Relaxed structures: In2GaN2As

Shear strain was applied to In2GaN2As between [1-100] and [11-20]. The strain is the decrease of the right angle between them, in hundredths of a radian. Indices refer to the conventional cell of the ordered crystal (P3m1). Only the atoms relaxed in the strained cells.

In2GaN2As (P3m1), relaxed in r2SCAN (our DFT code):
{"group": "P3m1", "cell": {"a": 3.681, "c": 9.08}, "sites": [["As", "1b", "1/3", "2/3", 0.7389], ["Ga", "1a", 0, 0, 0.6255], ["In", "1b", "1/3", "2/3", 0.0299], ["In", "1c", "2/3", "1/3", 0.3411], ["N", "1a", 0, 0, 0.4122], ["N", "1c", "2/3", "1/3", 0.1023]]}

In2GaN2As (P3m1), relaxed in PBEsol (our DFT code):
{"group": "P3m1", "cell": {"a": 3.665, "c": 9.093}, "sites": [["As", "1b", "1/3", "2/3", 0.7404], ["Ga", "1a", 0, 0, 0.6243], ["In", "1b", "1/3", "2/3", 0.0307], ["In", "1c", "2/3", "1/3", 0.3405], ["N", "1a", 0, 0, 0.4117], ["N", "1c", "2/3", "1/3", 0.1024]]}

In2GaN2As (P3m1), relaxed in LDA (VASP):
{"group": "P3m1", "cell": {"a": 3.635, "c": 9.02}, "sites": [["As", "1b", "1/3", "2/3", 0.7406], ["Ga", "1a", 0, 0, 0.6244], ["In", "1b", "1/3", "2/3", 0.0306], ["In", "1c", "2/3", "1/3", 0.3404], ["N", "1a", 0, 0, 0.4118], ["N", "1c", "2/3", "1/3", 0.1022]]}

In2GaN2As (P3m1), relaxed in HSE06 (our DFT code):
{"group": "P3m1", "cell": {"a": 3.676, "c": 9.065}, "sites": [["As", "1b", "1/3", "2/3", 0.7395], ["Ga", "1a", 0, 0, 0.6255], ["In", "1b", "1/3", "2/3", 0.0299], ["In", "1c", "2/3", "1/3", 0.341], ["N", "1a", 0, 0, 0.4115], ["N", "1c", "2/3", "1/3", 0.1025]]}

In2GaN2As (P3m1), relaxed in rev-vdW-DF2 (CP2K):
{"group": "P3m1", "cell": {"a": 3.722, "c": 9.229}, "sites": [["As", "1b", "1/3", "2/3", 0.7399], ["Ga", "1a", 0, 0, 0.6242], ["In", "1b", "1/3", "2/3", 0.031], ["In", "1c", "2/3", "1/3", 0.3405], ["N", "1a", 0, 0, 0.4118], ["N", "1c", "2/3", "1/3", 0.1026]]}

In2GaN2As (P3m1), +1.5% shear strain between [1-100] and [11-20], relaxed in r2SCAN (our DFT code):
6
Lattice="3.2015 1.8643 0 -3.1739 1.8165 0 0 0 9.0801" pbc="T T T"
In 0.028 3.669 0.272
N -1.049 1.83 0.929
In -1.049 1.827 3.097
N 1.076 1.853 3.743
Ga 1.077 1.849 5.68
As 0 0.016 6.709

In2GaN2As (P3m1), +1.5% shear strain between [1-100] and [11-20], relaxed in PBEsol (our DFT code):
6
Lattice="3.1875 1.8562 0 -3.16 1.8086 0 0 0 9.0928" pbc="T T T"
In 0.028 3.652 0.279
N -1.044 1.822 0.931
In -1.044 1.819 3.096
N 1.072 1.845 3.743
Ga 1.072 1.842 5.677
As 0 0.016 6.732

In2GaN2As (P3m1), +1.5% shear strain between [1-100] and [11-20], relaxed in HSE06 (our DFT code):
6
Lattice="3.1972 1.8618 0 -3.1696 1.814 0 0 0 9.0653" pbc="T T T"
In 0.028 3.664 0.271
N -1.047 1.827 0.93
In -1.047 1.825 3.091
N 1.075 1.85 3.731
Ga 1.074 1.847 5.67
As 0 0.016 6.704

In2GaN2As (P3m1), +1.5% shear strain between [1-100] and [11-20], relaxed in rev-vdW-DF2 (CP2K):
6
Lattice="3.2372 1.8851 0 -3.2093 1.8368 0 0 0 9.2286" pbc="T T T"
In 0.03 3.71 0.286
N -1.059 1.851 0.947
In -1.059 1.846 3.142
N 1.089 1.872 3.8
Ga 1.086 1.87 5.761
As -0.002 0.016 6.828

In2GaN2As (P3m1), +3% shear strain between [1-100] and [11-20], relaxed in r2SCAN (our DFT code):
6
Lattice="3.2153 1.8882 0 -3.1601 1.7926 0 0 0 9.0801" pbc="T T T"
In 0.056 3.656 0.271
N -1.035 1.819 0.929
In -1.035 1.813 3.097
N 1.09 1.865 3.743
Ga 1.091 1.858 5.68
As -0.001 0.032 6.709

In2GaN2As (P3m1), +3% shear strain between [1-100] and [11-20], relaxed in PBEsol (our DFT code):
6
Lattice="3.2013 1.88 0 -3.1463 1.7848 0 0 0 9.0928" pbc="T T T"
In 0.056 3.638 0.278
N -1.03 1.81 0.931
In -1.03 1.805 3.096
N 1.085 1.857 3.744
Ga 1.085 1.851 5.677
As -0.001 0.032 6.732

In2GaN2As (P3m1), +3% shear strain between [1-100] and [11-20], relaxed in HSE06 (our DFT code):
6
Lattice="3.2109 1.8857 0 -3.1558 1.7902 0 0 0 9.0653" pbc="T T T"
In 0.056 3.652 0.272
N -1.033 1.816 0.93
In -1.034 1.811 3.091
N 1.088 1.862 3.731
Ga 1.087 1.854 5.67
As 0 0.033 6.704

In2GaN2As (P3m1), +3% shear strain between [1-100] and [11-20], relaxed in rev-vdW-DF2 (CP2K):
6
Lattice="3.2512 1.9093 0 -3.1954 1.8126 0 0 0 9.2286" pbc="T T T"
In 0.058 3.699 0.286
N -1.045 1.84 0.947
In -1.045 1.831 3.142
N 1.103 1.884 3.8
Ga 1.099 1.879 5.761
As -0.002 0.032 6.829

In2GaN2As (P3m1), +4.5% shear strain between [1-100] and [11-20], relaxed in r2SCAN (our DFT code):
6
Lattice="3.2291 1.9122 0 -3.1463 1.7687 0 0 0 9.0801" pbc="T T T"
In 0.084 3.644 0.271
N -1.021 1.808 0.929
In -1.02 1.799 3.097
N 1.104 1.877 3.744
Ga 1.104 1.868 5.681
As -0.002 0.047 6.709

In2GaN2As (P3m1), +4.5% shear strain between [1-100] and [11-20], relaxed in PBEsol (our DFT code):
6
Lattice="3.215 1.9038 0 -3.1326 1.761 0 0 0 9.0928" pbc="T T T"
In 0.084 3.625 0.279
N -1.016 1.799 0.931
In -1.016 1.791 3.096
N 1.099 1.87 3.744
Ga 1.098 1.86 5.677
As -0.002 0.049 6.733

In2GaN2As (P3m1), +4.5% shear strain between [1-100] and [11-20], relaxed in LDA (VASP):
6
Lattice="3.1888 1.8882 0 -3.107 1.7466 0 0 0 9.0198" pbc="T T T"
In 0.083 3.596 0.275
N -1.008 1.786 0.922
In -1.008 1.776 3.07
N 1.09 1.855 3.715
Ga 1.089 1.844 5.633
As -0.001 0.048 6.68

In2GaN2As (P3m1), +4.5% shear strain between [1-100] and [11-20], relaxed in HSE06 (our DFT code):
6
Lattice="3.2247 1.9095 0 -3.142 1.7663 0 0 0 9.0653" pbc="T T T"
In 0.085 3.639 0.272
N -1.019 1.804 0.93
In -1.019 1.798 3.091
N 1.102 1.874 3.731
Ga 1.1 1.864 5.669
As 0 0.048 6.704

In2GaN2As (P3m1), +4.5% shear strain between [1-100] and [11-20], relaxed in rev-vdW-DF2 (CP2K):
6
Lattice="3.2651 1.9335 0 -3.1814 1.7884 0 0 0 9.2286" pbc="T T T"
In 0.086 3.684 0.287
N -1.031 1.827 0.947
In -1.031 1.818 3.142
N 1.117 1.896 3.8
Ga 1.113 1.89 5.76
As -0.002 0.05 6.829
